Monoclinic Mo2TaVC2 from first principles

This crystal was derived from Ti2TaVC2 (Cm; itself made from Ti2C by substitution) by replacing Ti by Mo.

Method
We optimised the atoms and lattice with plane-wave PBEsol, keeping the symmetry. For comparison we relaxed it with the hybrid HSE06.

Computing times, on virtual CPUs of a shared AMD EPYC server
Method | k-points | One run
PBEsol | 13×13×7 | 87 s on 1 CPU
r2SCAN+SOC | 13×13×7 | 3 min on 2 CPUs
HSE06 | 11×11×6 | 81 s on 6 CPUs
One run is the wall time to compute the 6-atom cell from scratch, at fixed geometry with those k-points, plus any analysis of its bands, orbitals and charges, which differs between methods.

The formation energy's elemental references include diamond-cubic C. The plasma energy is the unscreened one, from the bands' slopes on the Fermi surface, which was sampled on a fine grid of its own, and not on the k-mesh. It is not the plasmon's energy, which is shifted by transitions between bands. Among metals that have been measured, Drude fits to optical data mostly come within 10% of such values for simple and noble metals. They are up to about 40% lower for transition metals and their compounds, and lower still for strongly correlated ones. The mean over directions is a root mean square. Spin-orbit coupling can matter with Ta: in tests on metals with 5d elements, it lowered the plasma energy by 5% typically and 17% at most. The resistivity is only the part that phonons cause in a perfect, ordered crystal, by the Boltzmann equation with harmonic phonons and no thermal expansion. In tests, half of 74 compounds measured 1.1 to 2 times r2SCAN's value, or 1.2 to 2.1 times PBEsol's, in part from their defects. A quarter measured more, carbides often several times as much, and a few about a third less than was computed. Spin-orbit coupling is left out, and can matter with Ta: in tests with Ta, W, Re, Ir and Pt, leaving it out put the resistivity 4 to 36% low. The mean over directions is the inverse of the mean conductivity, and is near a polycrystal's value. HSE06 tends to make a metal's bands too wide and its moments too large, so a GGA is often nearer to measurement.

Structure
data_Mo2TaVC2
_symmetry_space_group_name_H-M 'Cm'
_symmetry_Int_Tables_number 8
_cell_length_a 9.707
_cell_length_b 2.991
_cell_length_c 5.16
_cell_angle_alpha 90
_cell_angle_beta 100.74
_cell_angle_gamma 90
loop_
_atom_site_label
_atom_site_fract_x
_atom_site_fract_y
_atom_site_fract_z
C1 0.7507 0 0.248
C2 0.248 0 0.7515
Mo1 0.3719 0 0.1239
Mo2 0.8767 0 0.6305
V1 0.6337 0 0.8758
Ta1 0.119 0 0.3702

Stability
At 0 K, PBEsol finds no imaginary vibration in a supercell of 300 atoms.

Properties
Property | Method and value
Formation energy (eV/atom) | PBEsol gives −0.305, HSE06 gives −0.310
Volume per atom (Å³) | PBEsol gives 12.27, HSE06 gives 12.30
Resistivity from phonons at 300 K (mean over directions), in μΩ cm | PBEsol gives 27.0
Drude plasma energy (mean over directions), in eV | PBEsol gives 4.47

It has no band gap in PBEsol, and the states at the Fermi level are mainly Mo d and V d. It has none in HSE06 either.